Tetragonal PdAu2Ag2Sb from first principles

This crystal was derived from PdAu2In2Sb (P-4m2; itself made from AuIn2 by substitution) by replacing In by Ag.

VASP relaxed the cell in LDA, with PBE PAW potentials (Pd, Ag, Sb, Au), a 450 eV cutoff, Gaussian smearing of 0.1 eV. A copy was also relaxed with the machine-learned potential PET-MAD-S 1.6.

Computing times, on virtual CPUs of a shared server
Method | k-points | One run
LDA (VASP) | 8×8×5 | 2.1 min on 1 CPU
PET-MAD-S 1.6 | n/a | under 1 s on 1 CPU
One run is the wall time to compute the 6-atom cell from scratch, at fixed geometry with those k-points, plus any analysis of its bands, orbitals and charges, which differs between methods.

The density of states is a broadened average over interpolated bands, and can be 20% or more from the value at the Fermi level itself.

The crystal is tetragonal (P-4m2). Its primitive cell in extended XYZ format, in Å:
6
Lattice="4.1165 0 0 0 4.1165 0 0 0 7.0511" pbc="T T T"
Pd 0 0 3.526
Ag 2.058 2.058 3.526
Ag 0 0 0
Sb 2.058 2.058 0
Au 2.058 0 5.234
Au 0 2.058 1.817

Property | LDA | PET-MAD-S 1.6
Formation energy (eV/atom) | 0.174 | 0.150
Volume per atom (Å³) | 19.91 | 21.12
Density of states at E_F (states/eV per atom) | 0.41 | n/a

It has no band gap in LDA. Local-orbital LDA in the program SIESTA disagrees on the formation energy, giving 0.296 eV/atom.

At 0 K, PET-MAD-S 1.6 finds it unstable against strain. In LDA it is unstable against its elements.